Relaxed structures: Ga3AlP2Sb2

In Ga3AlP2Sb2, every P atom was replaced by N or As. Each began in the structure of Ga3AlP2Sb2, and the atoms and the lattice relaxed within its symmetry.

Ga3AlP2Sb2 (Pmm2), relaxed in optPBE-vdW (VASP):
{"group": "Pmm2", "cell": {"a": 4.149, "b": 4.156, "c": 11.804}, "sites": [["Al", "1a", 0, 0, 0.9859], ["Ga", "1a", 0, 0, 0.487], ["Ga", "1d", 0.5, 0.5, 0.2629], ["Ga", "1d", 0.5, 0.5, 0.7631], ["P", "1c", 0.5, 0, 0.375], ["P", "1c", 0.5, 0, 0.8764], ["Sb", "1b", 0, 0.5, 0.1248], ["Sb", "1b", 0, 0.5, 0.625]]}

Ga3AlP2Sb2 (Pmm2), relaxed in r2SCAN+rVV10 (our DFT code):
{"group": "Pmm2", "cell": {"a": 4.081, "b": 4.082, "c": 11.598}, "sites": [["Al", "1a", 0, 0, 0.014], ["Ga", "1a", 0, 0, 0.5132], ["Ga", "1d", 0.5, 0.5, 0.2377], ["Ga", "1d", 0.5, 0.5, 0.7362], ["P", "1b", 0, 0.5, 0.125], ["P", "1b", 0, 0.5, 0.6245], ["Sb", "1c", 0.5, 0, 0.3754], ["Sb", "1c", 0.5, 0, 0.8739]]}

Ga3AlP2Sb2 (Pmm2), relaxed in LDA (CP2K):
{"group": "Pmm2", "cell": {"a": 4.052, "b": 4.054, "c": 11.5}, "sites": [["Al", "1a", 0, 0, 0.0136], ["Ga", "1a", 0, 0, 0.513], ["Ga", "1d", 0.5, 0.5, 0.2378], ["Ga", "1d", 0.5, 0.5, 0.7365], ["P", "1b", 0, 0.5, 0.1248], ["P", "1b", 0, 0.5, 0.6247], ["Sb", "1c", 0.5, 0, 0.3754], ["Sb", "1c", 0.5, 0, 0.8742]]}

Ga3AlN2Sb2 (Pmm2), unstable to distortion according to a learned potential, relaxed in r2SCAN (our DFT code):
{"group": "Pmm2", "cell": {"a": 3.258, "b": 4.008, "c": 11.358}, "sites": [["Al", "1a", 0, 0, 0.9567], ["Ga", "1a", 0, 0, 0.4645], ["Ga", "1d", 0.5, 0.5, 0.3044], ["Ga", "1d", 0.5, 0.5, 0.8093], ["N", "1c", 0.5, 0, 0.3691], ["N", "1c", 0.5, 0, 0.8726], ["Sb", "1b", 0, 0.5, 0.11], ["Sb", "1b", 0, 0.5, 0.6134]]}

Ga3AlN2Sb2 (Pmm2), unstable to distortion according to a learned potential, relaxed in PBEsol (our DFT code):
{"group": "Pmm2", "cell": {"a": 3.239, "b": 3.99, "c": 11.365}, "sites": [["Al", "1a", 0, 0, 0.9563], ["Ga", "1a", 0, 0, 0.4643], ["Ga", "1d", 0.5, 0.5, 0.3063], ["Ga", "1d", 0.5, 0.5, 0.8099], ["N", "1c", 0.5, 0, 0.3682], ["N", "1c", 0.5, 0, 0.8709], ["Sb", "1b", 0, 0.5, 0.1106], ["Sb", "1b", 0, 0.5, 0.6133]]}

Ga3AlN2Sb2 (Pmm2), unstable to distortion according to a learned potential, relaxed in HSE06 (our DFT code):
{"group": "Pmm2", "cell": {"a": 3.25, "b": 4.013, "c": 11.331}, "sites": [["Al", "1a", 0, 0, 0.9571], ["Ga", "1a", 0, 0, 0.4642], ["Ga", "1d", 0.5, 0.5, 0.3051], ["Ga", "1d", 0.5, 0.5, 0.8104], ["N", "1c", 0.5, 0, 0.3687], ["N", "1c", 0.5, 0, 0.8723], ["Sb", "1b", 0, 0.5, 0.1091], ["Sb", "1b", 0, 0.5, 0.6132]]}

Ga3AlAs2Sb2 (Pmm2), relaxed in optPBE-vdW (VASP):
{"group": "Pmm2", "cell": {"a": 4.252, "b": 4.257, "c": 12.004}, "sites": [["Al", "1a", 0, 0, 0.9906], ["As", "1c", 0.5, 0, 0.375], ["As", "1c", 0.5, 0, 0.8761], ["Ga", "1a", 0, 0, 0.4917], ["Ga", "1d", 0.5, 0.5, 0.2583], ["Ga", "1d", 0.5, 0.5, 0.7586], ["Sb", "1b", 0, 0.5, 0.1246], ["Sb", "1b", 0, 0.5, 0.6251]]}

Ga3AlAs2Sb2 (Pmm2), relaxed in r2SCAN+rVV10 (our DFT code):
{"group": "Pmm2", "cell": {"a": 4.166, "b": 4.166, "c": 11.762}, "sites": [["Al", "1a", 0, 0, 0.9904], ["As", "1c", 0.5, 0, 0.3755], ["As", "1c", 0.5, 0, 0.8749], ["Ga", "1a", 0, 0, 0.4914], ["Ga", "1d", 0.5, 0.5, 0.2594], ["Ga", "1d", 0.5, 0.5, 0.7579], ["Sb", "1b", 0, 0.5, 0.1259], ["Sb", "1b", 0, 0.5, 0.6247]]}

Ga3AlAs2Sb2 (Pmm2), held on the lattice of Ga3AlP2Sb2, relaxed in r2SCAN (our DFT code):
{"group": "Pmm2", "cell": {"a": 4.098, "b": 4.098, "c": 11.62}, "sites": [["Al", "1a", 0, 0, 0.0099], ["As", "1b", 0, 0.5, 0.1251], ["As", "1b", 0, 0.5, 0.6246], ["Ga", "1a", 0, 0, 0.5089], ["Ga", "1d", 0.5, 0.5, 0.2417], ["Ga", "1d", 0.5, 0.5, 0.7404], ["Sb", "1c", 0.5, 0, 0.3753], ["Sb", "1c", 0.5, 0, 0.8741]]}

Ga3AlAs2Sb2 (Pmm2), held on the lattice of Ga3AlP2Sb2, relaxed in PBEsol (our DFT code):
{"group": "Pmm2", "cell": {"a": 4.086, "b": 4.088, "c": 11.577}, "sites": [["Al", "1a", 0, 0, 0.01], ["As", "1b", 0, 0.5, 0.1253], ["As", "1b", 0, 0.5, 0.6245], ["Ga", "1a", 0, 0, 0.509], ["Ga", "1d", 0.5, 0.5, 0.2417], ["Ga", "1d", 0.5, 0.5, 0.7402], ["Sb", "1c", 0.5, 0, 0.3753], ["Sb", "1c", 0.5, 0, 0.8739]]}

Ga3AlAs2Sb2 (Pmm2), held on the lattice of Ga3AlP2Sb2, relaxed in HSE06 (our DFT code):
{"group": "Pmm2", "cell": {"a": 4.102, "b": 4.102, "c": 11.631}, "sites": [["Al", "1a", 0, 0, 0.9903], ["As", "1c", 0.5, 0, 0.3753], ["As", "1c", 0.5, 0, 0.8752], ["Ga", "1a", 0, 0, 0.4912], ["Ga", "1d", 0.5, 0.5, 0.2593], ["Ga", "1d", 0.5, 0.5, 0.7585], ["Sb", "1b", 0, 0.5, 0.1255], ["Sb", "1b", 0, 0.5, 0.6248]]}
